Relaxed structures: IrSnS4

Sheets with different numbers of (100) layers were taken from layered IrSnS4, stacked as in the bulk. Indices refer to the conventional cell of the ordered crystal (P2/m). On the hexagonal axes of the simpler crystal in which Sn and Ir aren't told apart, (100) is of the type {0001}. Each sheet stands free in vacuum, and its atoms and in-plane lattice relaxed.

A sheet of IrSnS4 (P2/m), 1 layer, relaxed in r2SCAN+D3(BJ):
6
Lattice="3.5669 0 0 0 6.2654 0 0 0 15.7671" pbc="T T F"
S 1.783 1.245 6.499
S 0 4.079 6.597
Sn 0 0 7.884
Ir 1.783 3.133 7.884
S 0 2.187 9.17
S 1.783 5.02 9.268

A sheet of IrSnS4 (P2/m), 1 layer, relaxed in rVV10:
6
Lattice="3.6367 0 0 0 6.3881 0 0 0 15.7671" pbc="T T F"
S 1.818 1.287 6.476
S 0 4.152 6.579
Sn 0 0 7.884
Ir 1.818 3.194 7.884
S 0 2.236 9.188
S 1.818 5.101 9.291

A sheet of IrSnS4 (P2/m), 2 layers, relaxed in r2SCAN+D3(BJ):
12
Lattice="3.5989 0 0 0 6.5734 0 0 0 20.8433" pbc="T T F"
S 0 4.463 6.785
S 1.799 1.576 6.859
Sn 0 0.131 7.926
Ir 1.799 3.636 8.168
S 0 2.799 9.419
S 1.799 5.598 9.37
S 0 3.718 11.424
S 1.799 0.918 11.474
Ir 1.799 2.881 12.676
Sn 0 6.386 12.918
S 1.799 4.94 13.984
S 0 2.054 14.058

A sheet of IrSnS4 (P2/m), 2 layers, relaxed in rVV10:
12
Lattice="3.669 0 0 0 6.7076 0 0 0 20.8433" pbc="T T F"
S 0 4.533 6.729
S 1.835 1.62 6.793
Sn 0 0.126 7.871
Ir 1.835 3.708 8.131
S 0 2.85 9.4
S 1.835 5.701 9.355
S 0 3.8 11.444
S 1.835 0.949 11.489
Ir 1.835 2.942 12.712
Sn 0 6.524 12.972
S 0 2.117 14.114
S 1.835 5.03 14.05
